Relaxed structures: Ti3C2Si

In Ti3C2Si, one Si atom in 8 was replaced by Na or Nb. All runs used one cell of 48 atoms, in which the atoms and the lattice relaxed.

Ti3C2Si (P63/mmc), relaxed in r2SCAN+D3(BJ):
{"group": "P6_3/mmc", "cell": {"a": 3.051, "c": 17.598}, "sites": [["C", "4f", "1/3", "2/3", 0.5725], ["Si", "2b", 0, 0, 0.25], ["Ti", "2a", 0, 0, 0], ["Ti", "4f", "1/3", "2/3", 0.1353]]}

Na substituting for Si in Ti3C2Si (P63/mmc), 1 in 8, relaxed in r2SCAN:
{"group": "P-6m2", "cell": {"a": 6.159, "c": 17.799}, "sites": [["C", "2h", "1/3", "2/3", 0.1814], ["C", "2i", "2/3", "1/3", 0.3244], ["C", "6n", 0.1665, 0.3329, 0.3239], ["C", "6n", 0.3355, 0.1677, 0.179], ["Na", "1a", 0, 0, 0], ["Si", "1b", 0, 0, 0.5], ["Si", "3j", 0.0327, 0.5163, 0], ["Si", "3k", 0.0022, 0.5011, 0.5], ["Ti", "2g", 0, 0, 0.2524], ["Ti", "2h", "1/3", "2/3", 0.3854], ["Ti", "2i", "2/3", "1/3", 0.1138], ["Ti", "6n", 0.1699, 0.3398, 0.1213], ["Ti", "6n", 0.3332, 0.1666, 0.386], ["Ti", "6n", 0.5018, 0.0036, 0.2527]]}

Na substituting for Si in Ti3C2Si (P63/mmc), 1 in 8, relaxed in PBEsol:
{"group": "P-6m2", "cell": {"a": 6.111, "c": 17.674}, "sites": [["C", "2h", "1/3", "2/3", 0.1817], ["C", "2i", "2/3", "1/3", 0.324], ["C", "6n", 0.1665, 0.333, 0.3234], ["C", "6n", 0.3351, 0.1676, 0.179], ["Na", "1a", 0, 0, 0], ["Si", "1b", 0, 0, 0.5], ["Si", "3j", 0.0283, 0.5142, 0], ["Si", "3k", 0.0022, 0.5011, 0.5], ["Ti", "2g", 0, 0, 0.252], ["Ti", "2h", "1/3", "2/3", 0.3852], ["Ti", "2i", "2/3", "1/3", 0.1139], ["Ti", "6n", 0.1702, 0.3405, 0.1209], ["Ti", "6n", 0.3332, 0.1666, 0.3857], ["Ti", "6n", 0.5016, 0.0033, 0.2525]]}

Na substituting for Si in Ti3C2Si (P63/mmc), 1 in 8, relaxed in r2SCAN+D3(BJ):
{"group": "P-6m2", "cell": {"a": 6.128, "c": 17.687}, "sites": [["C", "2h", "1/3", "2/3", 0.181], ["C", "2i", "2/3", "1/3", 0.3243], ["C", "6n", 0.1665, 0.3329, 0.3238], ["C", "6n", 0.3355, 0.1677, 0.1786], ["Na", "1a", 0, 0, 0], ["Si", "1b", 0, 0, 0.5], ["Si", "3j", 0.0309, 0.5155, 0], ["Si", "3k", 0.0021, 0.5011, 0.5], ["Ti", "2g", 0, 0, 0.2521], ["Ti", "2h", "1/3", "2/3", 0.3857], ["Ti", "2i", "2/3", "1/3", 0.1129], ["Ti", "6n", 0.1699, 0.3397, 0.1204], ["Ti", "6n", 0.3332, 0.1666, 0.3863], ["Ti", "6n", 0.5018, 0.0035, 0.2524]]}

Na substituting for Si in Ti3C2Si (P63/mmc), 1 in 8, relaxed in HSE06:
{"group": "P-6m2", "cell": {"a": 6.121, "c": 17.74}, "sites": [["C", "2h", "1/3", "2/3", 0.1809], ["C", "2i", "2/3", "1/3", 0.3245], ["C", "6n", 0.1665, 0.3331, 0.3239], ["C", "6n", 0.3355, 0.1677, 0.1796], ["Na", "1a", 0, 0, 0], ["Si", "1b", 0, 0, 0.5], ["Si", "3j", 0.0264, 0.5132, 0], ["Si", "3k", 0.0016, 0.5008, 0.5], ["Ti", "2g", 0, 0, 0.2528], ["Ti", "2h", "1/3", "2/3", 0.3853], ["Ti", "2i", "2/3", "1/3", 0.1148], ["Ti", "6n", 0.1689, 0.3378, 0.1216], ["Ti", "6n", 0.3332, 0.1666, 0.3858], ["Ti", "6n", 0.5018, 0.0036, 0.2528]]}

Nb substituting for Si in Ti3C2Si (P63/mmc), 1 in 8, relaxed in r2SCAN:
{"group": "P-6m2", "cell": {"a": 6.121, "c": 17.892}, "sites": [["C", "2h", "1/3", "2/3", 0.1823], ["C", "2i", "2/3", "1/3", 0.3246], ["C", "6n", 0.1664, 0.3328, 0.3242], ["C", "6n", 0.336, 0.168, 0.1803], ["Nb", "1a", 0, 0, 0], ["Si", "1b", 0, 0, 0.5], ["Si", "3j", 0.0216, 0.5108, 0], ["Si", "3k", 0.0018, 0.5009, 0.5], ["Ti", "2g", 0, 0, 0.253], ["Ti", "2h", "1/3", "2/3", 0.3862], ["Ti", "2i", "2/3", "1/3", 0.1148], ["Ti", "6n", 0.1675, 0.3349, 0.1199], ["Ti", "6n", 0.3331, 0.1666, 0.3864], ["Ti", "6n", 0.5006, 0.0012, 0.2526]]}

Nb substituting for Si in Ti3C2Si (P63/mmc), 1 in 8, relaxed in PBEsol:
{"group": "P-6m2", "cell": {"a": 6.072, "c": 17.774}, "sites": [["C", "2h", "1/3", "2/3", 0.1821], ["C", "2i", "2/3", "1/3", 0.3242], ["C", "6n", 0.1665, 0.3329, 0.3237], ["C", "6n", 0.3357, 0.1678, 0.1803], ["Nb", "1a", 0, 0, 0], ["Si", "1b", 0, 0, 0.5], ["Si", "3j", 0.0165, 0.5082, 0], ["Si", "3k", 0.0014, 0.5007, 0.5], ["Ti", "2g", 0, 0, 0.2526], ["Ti", "2h", "1/3", "2/3", 0.386], ["Ti", "2i", "2/3", "1/3", 0.1152], ["Ti", "6n", 0.1675, 0.3349, 0.1195], ["Ti", "6n", 0.3331, 0.1665, 0.3861], ["Ti", "6n", 0.5004, 0.0009, 0.2524]]}

Nb substituting for Si in Ti3C2Si (P63/mmc), 1 in 8, relaxed in r2SCAN+D3(BJ):
{"group": "P-6m2", "cell": {"a": 6.089, "c": 17.793}, "sites": [["C", "2h", "1/3", "2/3", 0.1822], ["C", "2i", "2/3", "1/3", 0.3246], ["C", "6n", 0.1664, 0.3328, 0.3242], ["C", "6n", 0.3361, 0.168, 0.18], ["Nb", "1a", 0, 0, 0], ["Si", "1b", 0, 0, 0.5], ["Si", "3j", 0.0215, 0.5108, 0], ["Si", "3k", 0.0018, 0.5009, 0.5], ["Ti", "2g", 0, 0, 0.2529], ["Ti", "2h", "1/3", "2/3", 0.3865], ["Ti", "2i", "2/3", "1/3", 0.1141], ["Ti", "6n", 0.1675, 0.3351, 0.1194], ["Ti", "6n", 0.3331, 0.1665, 0.3867], ["Ti", "6n", 0.5006, 0.0011, 0.2525]]}

Nb substituting for Si in Ti3C2Si (P63/mmc), 1 in 8, relaxed in HSE06:
{"group": "P-6m2", "cell": {"a": 6.084, "c": 17.845}, "sites": [["C", "2h", "1/3", "2/3", 0.1825], ["C", "2i", "2/3", "1/3", 0.3247], ["C", "6n", 0.1663, 0.3327, 0.3243], ["C", "6n", 0.3359, 0.168, 0.1809], ["Nb", "1a", 0, 0, 0], ["Si", "1b", 0, 0, 0.5], ["Si", "3j", 0.0167, 0.5084, 0], ["Si", "3k", 0.0014, 0.5007, 0.5], ["Ti", "2g", 0, 0, 0.2533], ["Ti", "2h", "1/3", "2/3", 0.3862], ["Ti", "2i", "2/3", "1/3", 0.1159], ["Ti", "6n", 0.1674, 0.3348, 0.1205], ["Ti", "6n", 0.333, 0.1665, 0.3863], ["Ti", "6n", 0.5006, 0.0012, 0.253]]}
